Crystal record: CaZrPb2O6 (F-43m)

The starting structure is that of SrCaZrSnO6 (F-43m), with Sr replaced by Pb and Sn replaced by Pb.

We optimised the atoms and lattice with plane-wave HSE06 in VASP, keeping the symmetry. We then ran the hybrid HSEsol+SOC (our DFT code) on the result. For comparison we relaxed it with r2SCAN (VASP) and the machine-learned potential SevenNet-l3i5.

Computing times, on virtual CPUs of a shared AMD EPYC server
Method | k-points | One run
HSE06 (VASP) | 2×2×2 | not given
r2SCAN (VASP) | 5×5×5 | not given
SCAN (VASP) | 5×5×5 | not given
HSEsol+SOC (our DFT code) | 3×3×3 | 2.1 min on 2 CPUs
HSE06+BSE (VASP) | 5×5×5 | not given
SevenNet-l3i5 | n/a | under 1 s on 1 CPU
One run is the wall time to compute the 10-atom cell from scratch, at fixed geometry with those k-points, plus any analysis of its bands, orbitals and charges, which differs between methods. Semilocal runs correct the energies, forces and stresses of HSE06 (VASP) for a coarse k-mesh, and a single run's time leaves them out. The time of a method with +BSE in its name includes its semilocal bands and screening, but not the run whose gap it borrows.

A machine-learned potential finds that this structure, once disturbed, distorts and gains at least 131 meV per atom. Optical values are for the mean permittivity over polarisations, from direct transitions, broadened by 0.1 eV or more, and lack excitons, local fields and phonons. They have a k-mesh of their own (10×10×10), which can leave them a few per cent off. For HSEsol+SOC they come from the transitions of r2SCAN, all moved by the difference between the direct gaps, which can jump by a few tenths of an eV where that gap changes its k-point or its bands. For HSE06 they come from its own bands, often on a coarser mesh. The onset of absorption is not the band gap. In tests on known crystals, it was typically 23% too low in PBEsol and 8% too low in r2SCAN, but 9% too high with the hybrid HSE06. In tests on transparent crystals, the index at 589 nm was typically 11% too high in PBEsol and 6% too high in r2SCAN, and 3 or 4% off with the hybrid HSE06. HSEsol is HSE06's screened hybrid on PBEsol in place of PBE. The HSE06 k-mesh is coarse, which can put its gap about 0.1 eV off.

The crystal is cubic (F-43m). Its primitive cell in extended XYZ format, in Å:
10
Lattice="0 4.1592 4.1592 4.1592 0 4.1592 4.1592 4.1592 0" pbc="T T T"
O 2.106 4.159 4.159
O 6.212 4.159 4.159
O 4.159 4.159 2.106
O 4.159 4.159 6.212
O 4.159 6.212 4.159
O 4.159 2.106 4.159
Ca 6.239 6.239 6.239
Zr 4.159 4.159 4.159
Pb 2.08 2.08 2.08
Pb 0 0 0

Zr has 6 O at 2.05 Å.

Property | HSE06 | r2SCAN | HSEsol+SOC | SevenNet-l3i5
Band gap (eV) | 4.17 | 3.09 | 3.77 | n/a
Formation energy (eV/atom) | −2.038 | −2.214 | n/a | −1.930
Volume per atom (Å³) | 14.39 | 14.55 | n/a | 15.08
Onset of strong absorption (10 per μm), in eV | 4.95 | 3.97 | 4.65 | n/a
Reflectance at 589 nm (%) | 13.7 | 16.9 | 15.1 | n/a
Refractive index at 589 nm | 2.17 | 2.40 | 2.27 | n/a

In HSE06 the gap is nearly direct; the valence edge is mainly O p. Excitons were added by the Bethe-Salpeter equation (HSE06+BSE, in VASP), on r2SCAN bands moved rigidly to the gap of HSE06. The equation's k-mesh and limited bands can put its refractive index 5% off, or 10% near the absorption edge. HSE06's gap is often 1 to 3 eV too narrow in a wide-gap crystal, and about 1 eV in a thin film, which puts the excitons too low by as much, and an index up to 15% too high. In HSE06+BSE, the mean refractive index at 589 nm is 2.40.

At 0 K, SevenNet-l3i5 finds it unstable, with imaginary vibration at the zone centre (down to 211i cm⁻¹).